Relaxed structures: Sn3Ge7Si6

In Sn3Ge7Si6, every Si atom was replaced by C or Pb. Each began in the structure of Sn3Ge7Si6, and the atoms and the lattice relaxed within its symmetry.

Sn3Ge7Si6 (R3m), relaxed in PBEsol (VASP):
{"group": "R3m", "cell": {"a": 4.064, "c": 79.641}, "sites": [["Ge", "3a", 0, 0, 0.0582], ["Ge", "3a", 0, 0, 0.2238], ["Ge", "3a", 0, 0, 0.3126], ["Ge", "3a", 0, 0, 0.3436], ["Ge", "3a", 0, 0, 0.567], ["Ge", "3a", 0, 0, 0.598], ["Ge", "3a", 0, 0, 0.8444], ["Si", "3a", 0, 0, 0.0884], ["Si", "3a", 0, 0, 0.4661], ["Si", "3a", 0, 0, 0.6861], ["Si", "3a", 0, 0, 0.7156], ["Si", "3a", 0, 0, 0.9405], ["Si", "3a", 0, 0, 0.97], ["Sn", "3a", 0, 0, 0.1907], ["Sn", "3a", 0, 0, 0.4337], ["Sn", "3a", 0, 0, 0.8115]]}

Sn3Ge7C6 (R3m), unstable to distortion according to a learned potential, relaxed in PBEsol (VASP):
{"group": "R3m", "cell": {"a": 3.338, "c": 79.209}, "sites": [["C", "3a", 0, 0, 0.0784], ["C", "3a", 0, 0, 0.4494], ["C", "3a", 0, 0, 0.6921], ["C", "3a", 0, 0, 0.7117], ["C", "3a", 0, 0, 0.9567], ["C", "3a", 0, 0, 0.9764], ["Ge", "3a", 0, 0, 0.054], ["Ge", "3a", 0, 0, 0.23], ["Ge", "3a", 0, 0, 0.3187], ["Ge", "3a", 0, 0, 0.3497], ["Ge", "3a", 0, 0, 0.5835], ["Ge", "3a", 0, 0, 0.6145], ["Ge", "3a", 0, 0, 0.8279], ["Sn", "3a", 0, 0, 0.1907], ["Sn", "3a", 0, 0, 0.4225], ["Sn", "3a", 0, 0, 0.7938]]}

Sn3Ge7Pb6 (R3m), relaxed in PBEsol (VASP):
{"group": "R3m", "cell": {"a": 4.45, "c": 88.533}, "sites": [["Ge", "3a", 0, 0, 0.1515], ["Ge", "3a", 0, 0, 0.4098], ["Ge", "3a", 0, 0, 0.4377], ["Ge", "3a", 0, 0, 0.6606], ["Ge", "3a", 0, 0, 0.6882], ["Ge", "3a", 0, 0, 0.7786], ["Ge", "3a", 0, 0, 0.9388], ["Pb", "3a", 0, 0, 0.0323], ["Pb", "3a", 0, 0, 0.0661], ["Pb", "3a", 0, 0, 0.2826], ["Pb", "3a", 0, 0, 0.3165], ["Pb", "3a", 0, 0, 0.5284], ["Pb", "3a", 0, 0, 0.9081], ["Sn", "3a", 0, 0, 0.1813], ["Sn", "3a", 0, 0, 0.5609], ["Sn", "3a", 0, 0, 0.8087]]}
